Relaxed structures from a DFT study of interstitial Cr in GeTe (R3m)

They can include metastable forms and reference structures, such as a clean host or a free molecule. Learned potentials proposed many of the starting structures, and made any amorphous part.

A periodic cell (CrGe25Te25, charge +4, atomic moments summing to 2 μB), relaxed in r2SCAN+rVV10:
51
Lattice="0 0 -10.8076 10.4285 6.0209 -3.6025 0 -12.0418 -3.6025" pbc="T T T"
Te 10.415 -3.603 -16.569
Ge 8.306 -4.801 -14.419
Ge 10.401 -1.218 -14.423
Ge 8.357 2.245 -14.41
Te 2.085 -6.038 -12.968
Te 4.193 -2.399 -12.974
Te 6.279 1.227 -12.983
Te 6.216 -6.03 -12.937
Te 8.36 -2.389 -12.907
Te 8.268 4.77 -12.636
Ge 4.129 -7.158 -10.917
Ge 2.025 -3.614 -10.912
Ge 6.166 -3.622 -10.918
Ge 8.324 -0.062 -10.862
Ge 4.148 -0.022 -10.838
Ge 6.19 3.569 -10.812
Ge 10.427 3.57 -10.819
Te 8.335 -4.797 -9.47
Te 4.195 -4.804 -9.351
Te 2.093 -1.232 -9.363
Te 6.244 -1.204 -9.366
Te 2.081 -8.425 -9.33
Te 0.027 -4.803 -9.345
Te 4.107 2.364 -9.277
Te 8.319 2.374 -9.335
Ge 8.473 4.891 -7.604
Ge 0.079 -9.609 -7.334
Ge 8.314 -2.468 -7.309
Ge 6.3 1.122 -7.312
Ge 10.38 1.123 -7.315
Ge 2.165 1.244 -7.269
Ge 2.085 -6.023 -7.226
Ge 6.125 -5.937 -7.209
Ge 4.152 -2.432 -7.219
Te 0.027 -7.219 -5.766
Te 4.205 -7.225 -5.779
Te 6.21 3.578 -5.775
Te 2.115 -3.615 -5.706
Te 6.286 -3.608 -5.742
Te 0.013 0.005 -5.723
Te 4.178 -0.014 -5.726
Te 8.371 0.008 -5.749
Cr 8.369 4.828 -4.474
Ge 4.366 2.516 -3.834
Ge 4.11 -4.811 -3.661
Ge 2.147 -1.156 -3.73
Ge 2.062 -8.446 -3.631
Ge 6.258 -1.213 -3.621
Te 0.015 -2.431 -2.264
Te 1.953 1.123 -2.054
Ge 0.187 0.1 -0.084

A periodic cell (CrGe25Te25, charge +2, atomic moments summing to 3.3 μB), relaxed in r2SCAN+rVV10:
51
Lattice="0 0 -10.8076 10.4285 6.0209 -3.6025 0 -12.0418 -3.6025" pbc="T T T"
Te 10.418 -3.595 -16.545
Ge 8.309 -4.811 -14.434
Ge 10.393 -1.226 -14.431
Ge 8.313 2.269 -14.4
Te 2.091 -6.032 -12.962
Te 4.168 -2.395 -12.964
Te 6.236 -6.012 -12.949
Te 8.347 -2.382 -12.918
Te 6.251 1.195 -12.925
Te 8.346 4.813 -12.696
Ge 4.129 -7.175 -10.905
Ge 2.057 -3.622 -10.887
Ge 6.178 -3.617 -10.919
Ge 8.321 -0.06 -10.864
Ge 4.152 -0.017 -10.855
Ge 6.229 3.591 -10.853
Ge 0.153 0.08 -10.845
Ge 10.423 3.576 -10.835
Te 8.357 -4.724 -9.469
Te 2.105 -8.413 -9.355
Te 6.254 -1.202 -9.357
Te 0.018 -4.804 -9.343
Te 4.194 -4.811 -9.338
Te 2.104 -1.23 -9.34
Te 4.142 2.384 -9.315
Te 8.347 2.381 -9.349
Ge 8.416 4.858 -7.515
Ge 0.059 -9.625 -7.336
Ge 8.323 -2.437 -7.284
Ge 6.287 1.133 -7.3
Ge 10.391 1.132 -7.314
Ge 2.15 1.236 -7.28
Ge 2.062 -6.049 -7.234
Ge 6.125 -5.985 -7.198
Ge 4.14 -2.436 -7.231
Te 0.015 -7.242 -5.756
Te 4.201 -0.002 -5.751
Te 6.217 3.584 -5.806
Te 4.165 -7.232 -5.722
Te 2.116 -3.628 -5.715
Te 6.282 -3.613 -5.739
Te 0.022 0.008 -5.73
Te 8.365 0.006 -5.736
Cr 8.366 4.826 -4.604
Ge 4.114 -4.814 -3.663
Ge 2.125 -1.161 -3.731
Ge 4.21 2.424 -3.683
Ge 2.065 -8.447 -3.648
Ge 6.224 -1.217 -3.63
Te 0.088 -2.448 -2.264
Te 2.07 1.194 -2.137

A periodic cell (CrGe25Te25, atomic moments summing to 3.4 μB), relaxed in r2SCAN+rVV10:
51
Lattice="0 0 -10.8076 10.4285 6.0209 -3.6025 0 -12.0418 -3.6025" pbc="T T T"
Te 8.341 -7.224 -16.342
Ge 8.335 -4.812 -14.469
Ge 10.411 -1.238 -14.466
Te 2.099 -6.013 -12.951
Te 4.189 -2.393 -12.963
Te 0.013 -9.628 -12.917
Te 6.262 -6.016 -12.933
Te 8.366 -2.392 -12.927
Te 6.241 1.208 -12.902
Ge 4.13 -7.213 -10.921
Ge 2.07 -3.63 -10.866
Ge 6.195 -3.629 -10.925
Ge 4.15 -0.007 -10.869
Ge 8.311 -0.015 -10.859
Ge 6.22 3.586 -10.926
Te 8.368 -4.689 -9.392
Te 2.099 -8.424 -9.349
Te 0.045 -4.81 -9.328
Te 4.213 -4.819 -9.332
Te 2.103 -1.202 -9.317
Te 6.273 -1.201 -9.346
Te 4.153 2.394 -9.305
Te 8.35 2.407 -9.332
Ge 8.438 4.863 -7.414
Ge 0.062 -9.65 -7.321
Ge 2.052 -6.042 -7.263
Ge 0.004 -2.422 -7.263
Ge 4.139 -2.419 -7.265
Ge 8.326 -2.429 -7.26
Ge 2.109 1.211 -7.33
Ge 6.255 1.151 -7.315
Ge 10.389 1.151 -7.32
Ge 6.137 -6.012 -7.222
Te 0.024 -7.222 -5.753
Te 4.165 -7.245 -5.697
Te 2.114 -3.607 -5.726
Te 6.285 -3.585 -5.723
Te 0.023 0.014 -5.713
Te 4.186 0.001 -5.745
Te 8.364 0.033 -5.727
Te 6.113 3.527 -5.745
Cr 8.286 4.777 -4.683
Ge 2.075 -8.458 -3.665
Ge 4.149 -4.849 -3.655
Ge 2.106 -1.153 -3.724
Ge 6.23 -1.234 -3.661
Ge 4.186 2.409 -3.718
Ge 8.301 2.29 -3.621
Te 0.128 -2.452 -2.186
Te 2.085 1.199 -2.081
Ge 0.108 0.057 -0.117

A periodic cell (CrGe25Te25, charge +1, atomic moments summing to 3.9 μB), relaxed in r2SCAN+rVV10:
51
Lattice="0 0 -10.8076 10.4285 6.0209 -3.6025 0 -12.0418 -3.6025" pbc="T T T"
Ge 8.312 -4.808 -14.436
Ge 10.401 -1.218 -14.447
Ge 8.324 2.291 -14.4
Te 2.088 -6.006 -12.958
Te 6.253 -6.008 -12.955
Te 4.181 -2.394 -12.964
Te 0.016 -9.61 -12.927
Te 8.357 -2.382 -12.921
Te 6.251 1.206 -12.928
Te 8.369 4.831 -12.728
Ge 4.107 -7.206 -10.908
Ge 2.07 -3.631 -10.876
Ge 6.181 -3.621 -10.918
Ge 8.318 -0.059 -10.87
Ge 6.223 3.588 -10.889
Ge 4.152 -0.016 -10.848
Ge 0.12 0.062 -10.831
Ge 10.426 3.579 -10.838
Te 2.1 -8.418 -9.358
Te 8.358 -4.702 -9.441
Te 6.274 -1.214 -9.353
Te 8.357 2.393 -9.356
Te 0.046 -4.811 -9.322
Te 4.199 -4.821 -9.334
Te 2.122 -1.21 -9.329
Te 4.162 2.396 -9.325
Ge 8.367 4.824 -7.487
Ge 0.048 -9.639 -7.308
Ge 2.058 -6.037 -7.257
Ge 8.323 -2.424 -7.271
Ge 6.25 1.13 -7.303
Ge 10.386 1.135 -7.315
Ge 2.109 1.21 -7.287
Ge 6.148 -5.986 -7.199
Ge 4.151 -2.434 -7.25
Te 0.02 -7.23 -5.758
Te 4.196 -0.005 -5.755
Te 6.172 3.56 -5.841
Te 4.173 -7.235 -5.724
Te 2.123 -3.621 -5.721
Te 6.287 -3.585 -5.719
Te 0.024 0.01 -5.722
Te 8.357 0.019 -5.729
Cr 8.338 4.81 -4.66
Ge 4.113 -4.816 -3.667
Ge 2.106 -1.168 -3.706
Ge 6.232 -1.23 -3.653
Ge 4.18 2.407 -3.681
Ge 2.066 -8.448 -3.641
Te 0.112 -2.459 -2.233
Te 2.099 1.207 -2.112

A periodic cell (CrGe25Te25, charge +3, atomic moments summing to 2.7 μB), relaxed in r2SCAN+rVV10:
51
Lattice="0 0 -10.8076 10.4285 6.0209 -3.6025 0 -12.0418 -3.6025" pbc="T T T"
Te 10.41 -3.591 -16.523
Ge 8.312 -4.804 -14.423
Ge 10.399 -1.227 -14.428
Ge 8.317 2.248 -14.411
Te 2.071 -6.023 -12.959
Te 4.191 -2.4 -12.969
Te 6.269 1.215 -12.957
Te 6.222 -6.016 -12.946
Te 8.361 -2.39 -12.903
Te 8.351 4.817 -12.68
Ge 4.133 -7.159 -10.929
Ge 2.022 -3.609 -10.883
Ge 6.184 -3.635 -10.915
Ge 8.321 -0.067 -10.865
Ge 4.139 -0.033 -10.814
Ge 6.234 3.594 -10.847
Te 8.368 -4.8 -9.453
Te 4.198 -4.813 -9.351
Te 6.253 -1.222 -9.361
Te 2.091 -8.417 -9.348
Te 0.003 -4.792 -9.344
Te 2.1 -1.237 -9.319
Te 4.129 2.376 -9.298
Te 8.335 2.371 -9.344
Ge 8.43 4.863 -7.578
Ge 0.108 -9.62 -7.34
Ge 8.317 -2.474 -7.28
Ge 6.305 1.128 -7.324
Ge 10.379 1.145 -7.31
Ge 2.167 1.246 -7.286
Ge 2.074 -6.014 -7.217
Ge 6.11 -5.972 -7.207
Ge 0.001 -2.446 -7.219
Ge 4.142 -2.43 -7.228
Te 0.024 -7.221 -5.763
Te 4.189 -7.228 -5.753
Te 6.191 3.57 -5.846
Te 2.115 -3.613 -5.701
Te 6.284 -3.63 -5.739
Te 0.019 0.006 -5.723
Te 4.191 -0.01 -5.744
Te 8.366 0.014 -5.747
Cr 8.279 4.774 -4.569
Ge 4.105 -4.812 -3.663
Ge 2.157 -1.121 -3.738
Ge 4.231 2.437 -3.727
Ge 2.049 -8.448 -3.607
Ge 6.261 -1.227 -3.613
Te 0.034 -2.399 -2.247
Te 2.102 1.212 -2.155
Ge 0.162 0.088 -0.062

A periodic cell (CrGe25Te25, charge +1, atomic moments summing to 3.9 μB), relaxed in r2SCAN+rVV10:
51
Lattice="0 0 -10.8076 10.4285 6.0209 -3.6025 0 -12.0418 -3.6025" pbc="T T T"
Te 8.351 -7.209 -16.544
Te 10.422 -3.591 -16.54
Ge 8.339 -4.793 -14.514
Ge 10.401 -1.187 -14.487
Te 6.226 -6.015 -13.136
Te 4.172 -2.381 -12.957
Te 6.261 1.218 -12.963
Te 4.157 -9.62 -12.934
Te 2.068 -6.001 -12.938
Te 10.418 -6.005 -12.934
Te 8.334 -2.38 -12.934
Ge 6.266 -3.409 -10.986
Ge 2.077 -10.84 -10.895
Ge 4.018 -7.306 -10.936
Ge 2.035 -3.617 -10.884
Ge 4.107 -0.017 -10.872
Ge 8.327 -0.012 -10.886
Ge 6.2 3.549 -10.919
Ge 10.386 3.613 -10.887
Cr 6.344 -6.017 -10.378
Te 8.336 2.441 -9.352
Te 2.06 -8.425 -9.346
Te 0.015 -4.8 -9.345
Te 4.097 -4.739 -9.317
Te 8.48 -4.701 -9.286
Te 2.094 -1.193 -9.337
Te 6.273 -1.147 -9.348
Ge 8.546 4.74 -7.429
Ge 0.025 -9.602 -7.293
Ge 4.15 -9.63 -7.287
Ge 2.055 -6.011 -7.284
Ge 10.401 -6.025 -7.259
Ge 4.13 -2.406 -7.262
Ge 8.299 -2.401 -7.253
Ge 6.214 1.181 -7.272
Ge 10.366 1.184 -7.272
Ge 6.213 -6.032 -7.225
Te 0.01 -7.195 -5.75
Te 2.079 -3.582 -5.761
Te 2.095 -10.809 -5.739
Te 4.159 -7.211 -5.739
Te 6.253 -3.586 -5.735
Te 4.168 0.024 -5.747
Te 8.341 0.033 -5.732
Te 6.256 3.509 -5.68
Ge 2.029 -8.439 -3.669
Ge 4.064 -4.792 -3.713
Ge 2.058 -1.176 -3.669
Ge 6.221 -1.204 -3.678
Ge 8.308 2.402 -3.657
Te 0.026 -2.386 -2.15

A periodic cell (CrGe25Te25, atomic moments summing to 3.4 μB), relaxed in r2SCAN+rVV10:
51
Lattice="0 0 -10.8076 10.4285 6.0209 -3.6025 0 -12.0418 -3.6025" pbc="T T T"
Ge 8.322 -4.814 -14.516
Ge 10.417 -1.21 -14.503
Te 0.071 -9.637 -12.967
Te 4.236 -9.483 -13.013
Te 2.123 -6.017 -12.996
Te 6.307 -5.999 -12.998
Te 4.203 -2.393 -12.975
Te 8.392 -2.392 -12.968
Te 6.309 1.224 -12.955
Te 8.369 4.83 -12.992
Ge 4.293 0.054 -11.078
Ge 6.236 -3.646 -10.951
Ge 1.982 -10.824 -10.877
Ge 4.18 -7.236 -10.903
Ge 2.096 -3.683 -10.95
Ge 8.386 0.053 -10.933
Ge 6.34 3.61 -10.947
Te 2.147 -8.402 -9.369
Te 0.033 -4.818 -9.387
Te 4.217 -4.774 -9.374
Te 8.374 -4.801 -9.388
Te 1.913 -1.328 -9.385
Te 6.404 -1.237 -9.404
Te 6.305 -8.4 -9.343
Te 8.365 2.412 -9.316
Cr 4.054 -0.036 -8.455
Ge 0 -9.658 -7.293
Ge 2.087 -6.049 -7.31
Ge 6.261 -6.043 -7.306
Ge 10.393 -6.009 -7.344
Ge 4.142 -2.502 -7.271
Ge 0.027 -2.403 -7.339
Ge 8.341 -2.412 -7.293
Ge 6.361 1.242 -7.316
Ge 10.424 1.202 -7.309
Ge 8.345 4.802 -7.301
Te 0.054 -7.208 -5.796
Te 4.223 -7.209 -5.766
Te 6.327 -3.595 -5.758
Te 2.097 -3.608 -5.743
Te 0.019 -0.007 -5.745
Te 8.402 0.007 -5.733
Te 4.229 0.01 -5.647
Ge 2.049 -1.232 -3.752
Ge 8.369 2.41 -3.758
Ge 2.061 -8.45 -3.749
Ge 4.16 -4.823 -3.689
Ge 6.287 -1.216 -3.696
Ge 4.186 2.416 -3.691
Te 0.014 -2.411 -2.159
Te 2.123 1.212 -2.169

A periodic cell (CrGe50Te50, charge +2, atomic moments summing to 3.3 μB), relaxed in r2SCAN+rVV10:
101
Lattice="10.4285 -6.0209 -7.205 0 12.0418 -7.205 10.4285 6.0209 7.205" pbc="T T T"
Ge 10.491 6.065 -14.305
Ge 12.529 7.17 -10.861
Ge 10.451 3.547 -10.849
Ge 8.359 7.223 -10.794
Te 16.619 9.63 -9.565
Te 10.43 -1.142 -9.385
Te 8.358 2.471 -9.37
Te 12.536 2.465 -9.364
Te 6.262 6.086 -9.365
Te 10.444 6.085 -9.368
Te 14.607 6.074 -9.396
Te 4.196 9.717 -9.382
Te 12.52 9.717 -9.384
Te 8.359 9.733 -9.333
Cr 18.778 10.736 -8.289
Ge 10.429 1.147 -7.263
Ge 6.267 8.34 -7.265
Ge 10.46 8.338 -7.268
Ge 14.614 8.383 -7.313
Ge 8.365 11.913 -7.291
Ge 4.197 11.989 -7.26
Ge 8.363 4.75 -7.238
Ge 12.537 4.768 -7.247
Ge 16.643 12.091 -7.102
Te 8.355 0.067 -5.781
Te 12.521 0.085 -5.781
Te 6.269 3.683 -5.767
Te 10.446 3.681 -5.77
Te 14.631 3.684 -5.772
Te 4.16 7.29 -5.8
Te 8.356 7.293 -5.769
Te 12.55 7.286 -5.799
Te 16.708 7.315 -5.828
Te 6.265 10.873 -5.803
Te 10.453 10.87 -5.81
Te 10.444 -3.495 -5.739
Te 2.118 10.897 -5.746
Te 14.59 10.893 -5.748
Te 18.773 11.001 -5.551
Ge 14.531 -1.191 -3.737
Ge 16.663 2.336 -3.67
Ge 6.28 5.957 -3.658
Ge 10.446 5.958 -3.66
Ge 18.79 5.962 -3.665
Ge 8.365 9.527 -3.662
Ge 4.185 9.567 -3.65
Ge 6.268 13.11 -3.721
Ge 10.458 13.111 -3.72
Ge 14.621 13.193 -3.657
Ge 6.29 -1.217 -3.618
Ge 10.438 -1.213 -3.617
Ge 4.189 2.378 -3.635
Ge 8.36 2.375 -3.646
Ge 12.538 2.376 -3.635
Ge 2.1 5.972 -3.638
Ge 14.627 5.974 -3.642
Ge 12.54 9.564 -3.647
Ge 16.699 9.566 -3.636
Te 10.518 15.656 -2.364
Te 2.099 1.265 -2.152
Te 6.266 1.3 -2.157
Te 10.449 1.303 -2.158
Te 14.619 1.27 -2.157
Te 18.789 1.268 -2.182
Te 4.177 4.896 -2.171
Te 8.357 4.888 -2.179
Te 12.537 4.894 -2.174
Te 16.708 4.878 -2.182
Te 6.278 8.492 -2.173
Te 10.435 8.488 -2.168
Te 14.603 8.484 -2.156
Te 8.355 12.141 -2.159
Te 12.532 12.095 -2.188
Ge 12.53 -0.05 -0.062
Ge 6.257 3.562 -0.058
Ge 10.465 3.561 -0.06
Ge 18.791 3.562 -0.062
Ge 4.169 7.193 -0.056
Ge 8.364 7.19 -0.059
Ge 12.558 7.193 -0.056
Ge 16.727 7.174 -0.058
Ge 6.286 10.756 -0.072
Ge 10.443 10.755 -0.069
Ge 8.355 14.262 -0.103
Ge 12.541 14.416 -0.113
Ge 2.106 3.588 -0.048
Ge 14.618 3.583 -0.049
Ge 14.618 10.789 -0.034
Te 8.353 2.434 1.381
Te 4.171 2.491 1.426
Te 12.536 2.491 1.422
Te 6.268 6.106 1.417
Te 10.447 6.101 1.414
Te 14.626 6.103 1.422
Te 8.358 9.704 1.42
Te 12.509 9.707 1.438
Te 10.428 13.341 1.37
Te 16.693 2.524 1.464
Ge 8.359 4.644 3.259
Ge 12.624 4.828 3.472
Ge 10.498 8.352 3.535

A periodic cell (CrGe50Te50, atomic moments summing to 3.4 μB), relaxed in r2SCAN+rVV10:
101
Lattice="10.4285 -6.0209 -7.205 0 12.0418 -7.205 10.4285 6.0209 7.205" pbc="T T T"
Ge 10.441 3.533 -10.872
Ge 8.343 7.215 -10.808
Ge 12.507 7.165 -10.842
Te 10.432 -1.142 -9.372
Te 12.521 2.448 -9.359
Te 8.339 2.459 -9.391
Te 6.254 6.067 -9.366
Te 10.422 6.07 -9.363
Te 14.586 6.052 -9.379
Te 16.548 9.605 -9.425
Te 4.185 9.694 -9.376
Te 12.496 9.695 -9.376
Te 8.343 9.711 -9.339
Cr 18.766 10.803 -8.367
Ge 14.609 8.383 -7.284
Ge 10.423 1.166 -7.238
Ge 8.347 4.747 -7.239
Ge 12.517 4.764 -7.23
Ge 6.266 8.344 -7.245
Ge 10.434 8.345 -7.247
Ge 0.08 12.034 -7.187
Ge 4.192 11.974 -7.235
Ge 8.349 11.991 -7.239
Ge 12.508 11.982 -7.233
Te 12.519 0.072 -5.765
Te 6.256 3.664 -5.753
Te 10.427 3.666 -5.753
Te 14.605 3.664 -5.761
Te 4.177 7.267 -5.763
Te 8.343 7.253 -5.759
Te 12.511 7.268 -5.762
Te 16.676 7.29 -5.78
Te 6.262 10.871 -5.769
Te 10.424 10.874 -5.769
Te 10.428 -3.532 -5.75
Te 8.338 0.084 -5.742
Te 2.12 10.865 -5.733
Te 14.569 10.869 -5.736
Te 18.767 10.952 -5.627
Ge 14.544 -1.216 -3.682
Ge 16.647 2.372 -3.666
Ge 14.611 5.985 -3.653
Ge 4.154 9.556 -3.651
Ge 12.542 9.558 -3.652
Ge 16.678 9.556 -3.666
Ge 6.25 13.137 -3.674
Ge 10.445 13.143 -3.671
Ge 6.278 -1.249 -3.622
Ge 10.418 -1.249 -3.624
Ge 4.18 2.365 -3.617
Ge 8.347 2.373 -3.619
Ge 12.516 2.365 -3.616
Ge 2.088 5.984 -3.649
Ge 6.258 5.971 -3.622
Ge 10.438 5.97 -3.626
Ge 18.777 5.964 -3.65
Ge 8.346 9.548 -3.634
Ge 14.613 13.185 -3.642
Te 18.769 1.381 -2.162
Te 12.525 4.884 -2.155
Te 16.681 4.882 -2.172
Te 10.428 8.477 -2.152
Te 14.596 8.472 -2.155
Te 8.342 12.091 -2.169
Te 12.523 12.074 -2.175
Te 10.561 15.631 -2.212
Te 2.078 1.259 -2.139
Te 6.256 1.274 -2.146
Te 10.43 1.269 -2.145
Te 14.611 1.258 -2.139
Te 4.163 4.884 -2.149
Te 8.342 4.88 -2.148
Te 6.253 8.479 -2.148
Ge 4.171 7.184 -0.066
Ge 12.523 7.185 -0.066
Ge 8.349 14.306 -0.087
Ge 12.521 14.398 -0.078
Ge 16.604 0.002 0
Ge 2.092 3.579 -0.026
Ge 6.254 3.562 -0.027
Ge 10.437 3.566 -0.027
Ge 14.601 3.579 -0.035
Ge 18.778 3.593 -0.036
Ge 8.344 7.168 -0.032
Ge 16.697 7.185 -0.037
Ge 6.262 10.773 -0.04
Ge 10.432 10.766 -0.04
Ge 14.609 10.784 -0.026
Te 4.169 2.463 1.445
Te 12.517 2.468 1.445
Te 16.682 2.493 1.447
Te 14.598 6.089 1.435
Te 8.342 9.682 1.442
Te 12.508 9.685 1.445
Te 10.441 13.307 1.426
Te 8.343 2.454 1.456
Te 6.252 6.077 1.461
Te 10.431 6.08 1.457
Ge 8.341 4.824 3.422
Ge 12.574 4.807 3.528
Ge 10.477 8.39 3.54

A periodic cell (CrGe50Te50, charge +1, atomic moments summing to 3.9 μB), relaxed in r2SCAN+rVV10:
101
Lattice="10.4285 -6.0209 -7.205 0 12.0418 -7.205 10.4285 6.0209 7.205" pbc="T T T"
Ge 10.498 6.049 -14.32
Ge 10.444 3.537 -10.857
Ge 12.521 7.166 -10.854
Ge 8.353 7.216 -10.802
Te 16.608 9.628 -9.526
Te 10.432 -1.137 -9.38
Te 8.35 2.46 -9.377
Te 12.528 2.458 -9.361
Te 6.258 6.078 -9.366
Te 10.435 6.076 -9.37
Te 14.601 6.068 -9.386
Te 4.189 9.703 -9.378
Te 12.509 9.7 -9.379
Te 8.35 9.731 -9.335
Cr 18.777 10.833 -8.273
Ge 10.425 1.154 -7.251
Ge 6.269 8.338 -7.26
Ge 10.44 8.333 -7.263
Ge 14.607 8.372 -7.284
Ge 8.356 11.93 -7.27
Ge 4.197 11.982 -7.252
Ge 12.514 11.982 -7.257
Ge 8.355 4.751 -7.243
Ge 12.522 4.761 -7.246
Ge 16.626 12.073 -7.126
Te 8.348 0.071 -5.77
Te 12.516 0.073 -5.78
Te 6.265 3.672 -5.764
Te 10.434 3.668 -5.769
Te 14.606 3.677 -5.775
Te 4.171 7.277 -5.788
Te 8.347 7.263 -5.772
Te 12.527 7.276 -5.788
Te 16.684 7.29 -5.795
Te 6.266 10.867 -5.791
Te 10.432 10.863 -5.795
Te 10.433 -3.507 -5.749
Te 2.12 10.885 -5.742
Te 14.574 10.884 -5.747
Te 18.769 10.97 -5.544
Ge 14.535 -1.215 -3.712
Ge 16.654 2.366 -3.676
Ge 10.436 5.962 -3.651
Ge 18.782 5.963 -3.659
Ge 8.355 9.548 -3.653
Ge 6.263 13.118 -3.704
Ge 10.449 13.121 -3.701
Ge 6.279 -1.229 -3.619
Ge 10.43 -1.227 -3.619
Ge 4.173 2.366 -3.626
Ge 8.351 2.372 -3.637
Ge 12.532 2.367 -3.625
Ge 2.095 5.972 -3.645
Ge 6.271 5.96 -3.646
Ge 14.616 5.975 -3.649
Ge 4.176 9.564 -3.645
Ge 12.533 9.564 -3.641
Ge 16.692 9.557 -3.645
Ge 14.614 13.189 -3.649
Te 10.515 15.652 -2.323
Te 6.256 1.288 -2.152
Te 10.437 1.288 -2.152
Te 14.617 1.259 -2.151
Te 18.779 1.351 -2.211
Te 4.17 4.883 -2.166
Te 8.349 4.883 -2.169
Te 12.524 4.882 -2.172
Te 16.692 4.885 -2.177
Te 6.267 8.481 -2.17
Te 10.431 8.48 -2.166
Te 14.597 8.476 -2.154
Te 8.35 12.094 -2.173
Te 12.524 12.091 -2.177
Te 2.081 1.258 -2.148
Ge 10.45 3.564 -0.051
Ge 14.603 3.577 -0.052
Ge 18.784 3.579 -0.064
Ge 4.163 7.189 -0.056
Ge 12.549 7.187 -0.057
Ge 6.265 10.768 -0.058
Ge 10.444 10.766 -0.054
Ge 8.348 14.287 -0.085
Ge 12.53 14.395 -0.077
Ge 2.105 3.577 -0.048
Ge 6.258 3.562 -0.047
Ge 8.354 7.183 -0.05
Ge 16.714 7.181 -0.045
Ge 14.618 10.779 -0.037
Te 8.347 2.444 1.404
Te 4.172 2.474 1.428
Te 12.522 2.473 1.423
Te 6.256 6.1 1.427
Te 10.44 6.099 1.424
Te 14.614 6.093 1.423
Te 8.348 9.698 1.42
Te 12.518 9.695 1.431
Te 10.437 13.313 1.408
Te 16.69 2.513 1.45
Ge 8.351 4.684 3.327
Ge 12.601 4.807 3.494
Ge 10.483 8.387 3.528

A periodic cell (CrGe50Te50, charge +3, atomic moments summing to 2.6 μB), relaxed in r2SCAN+rVV10:
101
Lattice="10.4285 -6.0209 -7.205 0 12.0418 -7.205 10.4285 6.0209 7.205" pbc="T T T"
Ge 10.503 6.077 -14.297
Ge 10.444 3.539 -10.809
Ge 8.349 7.226 -10.762
Ge 12.526 7.172 -10.843
Te 16.648 9.638 -9.587
Te 10.422 -1.154 -9.38
Te 14.606 6.068 -9.394
Te 4.172 9.719 -9.352
Te 12.521 9.715 -9.367
Te 8.341 2.46 -9.347
Te 12.53 2.451 -9.345
Te 6.244 6.085 -9.35
Te 10.443 6.085 -9.344
Te 8.358 9.735 -9.299
Cr 18.641 10.833 -8.21
Ge 10.459 8.344 -7.255
Ge 14.607 8.361 -7.312
Ge 8.358 11.926 -7.269
Ge 10.413 1.134 -7.25
Ge 8.362 4.735 -7.223
Ge 12.529 4.757 -7.239
Ge 6.264 8.324 -7.248
Ge 4.186 11.997 -7.243
Ge 16.645 12.075 -6.997
Te 8.344 0.04 -5.768
Te 12.507 0.068 -5.776
Te 6.26 3.661 -5.758
Te 10.443 3.661 -5.757
Te 14.621 3.672 -5.767
Te 4.152 7.275 -5.788
Te 8.359 7.286 -5.761
Te 12.548 7.282 -5.794
Te 16.684 7.3 -5.804
Te 6.258 10.869 -5.793
Te 10.45 10.894 -5.781
Te 10.436 -3.511 -5.734
Te 2.108 10.896 -5.732
Te 14.594 10.894 -5.742
Te 18.796 10.977 -5.494
Ge 14.525 -1.183 -3.722
Ge 16.649 2.345 -3.672
Ge 6.278 5.944 -3.664
Ge 10.439 5.936 -3.654
Ge 18.782 5.961 -3.662
Ge 8.355 9.52 -3.659
Ge 6.277 13.078 -3.738
Ge 10.431 13.13 -3.692
Ge 6.281 -1.207 -3.566
Ge 10.438 -1.227 -3.596
Ge 4.181 2.374 -3.631
Ge 8.365 2.361 -3.649
Ge 12.544 2.358 -3.598
Ge 2.092 5.975 -3.633
Ge 14.622 5.969 -3.631
Ge 4.17 9.552 -3.647
Ge 12.528 9.562 -3.629
Ge 16.686 9.558 -3.615
Ge 14.604 13.208 -3.634
Te 10.415 15.702 -2.308
Te 6.263 1.285 -2.159
Te 18.775 1.275 -2.209
Te 4.169 4.876 -2.183
Te 8.355 4.872 -2.18
Te 12.536 4.866 -2.168
Te 16.701 4.874 -2.172
Te 6.273 8.479 -2.173
Te 10.438 8.475 -2.169
Te 8.338 12.132 -2.155
Te 12.514 12.099 -2.181
Te 14.646 1.233 -2.137
Te 2.091 1.26 -2.147
Te 10.445 1.279 -2.14
Te 14.59 8.473 -2.14
Ge 12.506 -0.032 -0.053
Ge 10.453 3.563 -0.054
Ge 14.584 3.569 -0.054
Ge 18.81 3.554 -0.082
Ge 8.354 7.187 -0.06
Ge 12.552 7.193 -0.054
Ge 6.276 10.754 -0.059
Ge 10.428 10.768 -0.06
Ge 8.312 14.292 -0.074
Ge 12.539 14.41 -0.097
Ge 2.103 3.59 -0.037
Ge 6.247 3.571 -0.031
Ge 16.714 7.137 -0.036
Ge 4.148 7.197 -0.049
Ge 14.616 10.773 -0.032
Te 8.345 2.444 1.394
Te 4.167 2.491 1.436
Te 12.519 2.487 1.434
Te 16.7 2.488 1.435
Te 6.248 6.104 1.413
Te 10.444 6.1 1.409
Te 14.601 6.054 1.433
Te 8.35 9.695 1.427
Te 12.496 9.691 1.433
Te 10.409 13.351 1.374
Ge 8.35 4.68 3.238
Ge 12.583 4.829 3.525
Ge 10.508 8.36 3.525
